Relaxed structures: CsCdCl3

One point defect at a time was put into CsCdCl3: Cs vacancy; Cd vacancy. The perfect cell has 40 atoms. Its lattice was held, and the atoms relaxed.

CsCdCl3 (Pm-3m), relaxed in optB88-vdW (SIESTA):
{"group": "Pm-3m", "cell": {"a": 5.237}, "sites": [["Cd", "1b", 0.5, 0.5, 0.5], ["Cl", "3c", 0, 0.5, 0.5], ["Cs", "1a", 0, 0, 0]]}

A neutral Cs vacancy in CsCdCl3 (Pm-3m), 40-atom cell, spin-polarized, relaxed in r2SCAN (VASP):
{"group": "Pm-3m", "cell": {"a": 10.519}, "sites": [["Cd", "8g", 0.2478, 0.2478, 0.2478], ["Cl", "12i", 0, 0.2555, 0.2555], ["Cl", "12j", 0.2514, 0.2514, 0.5], ["Cs", "1b", 0.5, 0.5, 0.5], ["Cs", "3c", 0, 0.5, 0.5], ["Cs", "3d", 0, 0, 0.5]]}

A neutral Cs vacancy in CsCdCl3 (Pm-3m), 40-atom cell, spin-polarized, relaxed in PBEsol (VASP):
{"group": "Pm-3m", "cell": {"a": 10.418}, "sites": [["Cd", "8g", 0.2479, 0.2479, 0.2479], ["Cl", "12i", 0, 0.2573, 0.2573], ["Cl", "12j", 0.2517, 0.2517, 0.5], ["Cs", "1b", 0.5, 0.5, 0.5], ["Cs", "3c", 0, 0.5, 0.5], ["Cs", "3d", 0, 0, 0.5]]}

A neutral Cs vacancy in CsCdCl3 (Pm-3m), 40-atom cell, spin-polarized, relaxed in optB88-vdW (SIESTA):
{"group": "Pm-3m", "cell": {"a": 10.475}, "sites": [["Cd", "8g", 0.2475, 0.2475, 0.2475], ["Cl", "12i", 0, 0.2589, 0.2589], ["Cl", "12j", 0.2523, 0.2523, 0.5], ["Cs", "1b", 0.5, 0.5, 0.5], ["Cs", "3c", 0, 0.5, 0.5], ["Cs", "3d", 0, 0, 0.5]]}

A neutral Cd vacancy in CsCdCl3 (Pm-3m), 40-atom cell, relaxed in r2SCAN (VASP):
{"group": "Pm-3m", "cell": {"a": 10.519}, "sites": [["Cd", "1b", 0.5, 0.5, 0.5], ["Cd", "3c", 0, 0.5, 0.5], ["Cd", "3d", 0, 0, 0.5], ["Cl", "6e", 0, 0, 0.265], ["Cl", "6f", 0.2514, 0.5, 0.5], ["Cl", "12h", 0, 0.2543, 0.5], ["Cs", "8g", 0.245, 0.245, 0.245]]}

A neutral Cd vacancy in CsCdCl3 (Pm-3m), 40-atom cell, relaxed in PBEsol (VASP):
{"group": "Pm-3m", "cell": {"a": 10.418}, "sites": [["Cd", "1b", 0.5, 0.5, 0.5], ["Cd", "3c", 0, 0.5, 0.5], ["Cd", "3d", 0, 0, 0.5], ["Cl", "6e", 0, 0, 0.2652], ["Cl", "6f", 0.2517, 0.5, 0.5], ["Cl", "12h", 0, 0.2549, 0.5], ["Cs", "8g", 0.2439, 0.2439, 0.2439]]}

A neutral Cd vacancy in CsCdCl3 (Pm-3m), 40-atom cell, relaxed in optB88-vdW (SIESTA):
{"group": "Pm-3m", "cell": {"a": 10.475}, "sites": [["Cd", "1b", 0.5, 0.5, 0.5], ["Cd", "3c", 0, 0.5, 0.5], ["Cd", "3d", 0, 0, 0.5], ["Cl", "6e", 0, 0, 0.258], ["Cl", "6f", 0.2506, 0.5, 0.5], ["Cl", "12h", 0, 0.2527, 0.5], ["Cs", "8g", 0.247, 0.247, 0.247]]}
